Relaxed structures: MgAl2SiO6

In MgAl2SiO6 at 3 GPa, every Mg atom was replaced by Cu, Zn, Ge or Sn. Each began in the structure of MgAl2SiO6, and the atoms and the lattice relaxed at 3 GPa within its symmetry.

MgAl2SiO6 (P-6m2), at 3 GPa, relaxed in revPBE (SIESTA):
{"group": "P-6m2", "cell": {"a": 3.139, "c": 11.496}, "sites": [["Al", "2g", 0, 0, 0.2434], ["Mg", "1c", "1/3", "2/3", 0], ["O", "1a", 0, 0, 0], ["O", "1b", 0, 0, 0.5], ["O", "2h", "1/3", "2/3", 0.1947], ["O", "2i", "2/3", "1/3", 0.3529], ["Si", "1f", "2/3", "1/3", 0.5]]}

CuAl2SiO6 (P-6m2), at 3 GPa, relaxed in PBE (VASP):
{"group": "P-6m2", "cell": {"a": 3.05, "c": 12.758}, "sites": [["Al", "2g", 0, 0, 0.2677], ["Cu", "1c", "1/3", "2/3", 0], ["O", "1a", 0, 0, 0], ["O", "1b", 0, 0, 0.5], ["O", "2h", "1/3", "2/3", 0.2196], ["O", "2i", "2/3", "1/3", 0.3675], ["Si", "1f", "2/3", "1/3", 0.5]]}

CuAl2SiO6 (P-6m2), at 3 GPa, relaxed in revPBE (SIESTA):
{"group": "P-6m2", "cell": {"a": 3.074, "c": 12.753}, "sites": [["Al", "2g", 0, 0, 0.2679], ["Cu", "1c", "1/3", "2/3", 0], ["O", "1a", 0, 0, 0], ["O", "1b", 0, 0, 0.5], ["O", "2h", "1/3", "2/3", 0.2183], ["O", "2i", "2/3", "1/3", 0.3667], ["Si", "1f", "2/3", "1/3", 0.5]]}

ZnAl2SiO6 (P-6m2), at 3 GPa, relaxed in PBE (VASP):
{"group": "P-6m2", "cell": {"a": 3.086, "c": 12.34}, "sites": [["Al", "2g", 0, 0, 0.2611], ["O", "1a", 0, 0, 0], ["O", "1b", 0, 0, 0.5], ["O", "2h", "1/3", "2/3", 0.2119], ["O", "2i", "2/3", "1/3", 0.3629], ["Si", "1f", "2/3", "1/3", 0.5], ["Zn", "1c", "1/3", "2/3", 0]]}

ZnAl2SiO6 (P-6m2), at 3 GPa, relaxed in revPBE (SIESTA):
{"group": "P-6m2", "cell": {"a": 3.113, "c": 12.22}, "sites": [["Al", "2g", 0, 0, 0.259], ["O", "1a", 0, 0, 0], ["O", "1b", 0, 0, 0.5], ["O", "2h", "1/3", "2/3", 0.2085], ["O", "2i", "2/3", "1/3", 0.3608], ["Si", "1f", "2/3", "1/3", 0.5], ["Zn", "1c", "1/3", "2/3", 0]]}

GeAl2SiO6 (P-6m2), at 3 GPa, relaxed in PBE (VASP):
{"group": "P-6m2", "cell": {"a": 3.166, "c": 12.073}, "sites": [["Al", "2g", 0, 0, 0.2651], ["Ge", "1c", "1/3", "2/3", 0], ["O", "1a", 0, 0, 0], ["O", "1b", 0, 0, 0.5], ["O", "2h", "1/3", "2/3", 0.2033], ["O", "2i", "2/3", "1/3", 0.3537], ["Si", "1f", "2/3", "1/3", 0.5]]}

GeAl2SiO6 (P-6m2), at 3 GPa, relaxed in revPBE (SIESTA):
{"group": "P-6m2", "cell": {"a": 3.203, "c": 12.113}, "sites": [["Al", "2g", 0, 0, 0.266], ["Ge", "1c", "1/3", "2/3", 0], ["O", "1a", 0, 0, 0], ["O", "1b", 0, 0, 0.5], ["O", "2h", "1/3", "2/3", 0.2038], ["O", "2i", "2/3", "1/3", 0.3536], ["Si", "1f", "2/3", "1/3", 0.5]]}

SnAl2SiO6 (P-6m2), at 3 GPa, relaxed in PBE (VASP):
{"group": "P-6m2", "cell": {"a": 3.298, "c": 11.9}, "sites": [["Al", "2g", 0, 0, 0.2697], ["O", "1a", 0, 0, 0], ["O", "1b", 0, 0, 0.5], ["O", "2h", "1/3", "2/3", 0.2059], ["O", "2i", "2/3", "1/3", 0.3517], ["Si", "1f", "2/3", "1/3", 0.5], ["Sn", "1c", "1/3", "2/3", 0]]}

SnAl2SiO6 (P-6m2), at 3 GPa, relaxed in revPBE (SIESTA):
{"group": "P-6m2", "cell": {"a": 3.352, "c": 11.954}, "sites": [["Al", "2g", 0, 0, 0.2714], ["O", "1a", 0, 0, 0], ["O", "1b", 0, 0, 0.5], ["O", "2h", "1/3", "2/3", 0.2084], ["O", "2i", "2/3", "1/3", 0.3526], ["Si", "1f", "2/3", "1/3", 0.5], ["Sn", "1c", "1/3", "2/3", 0]]}
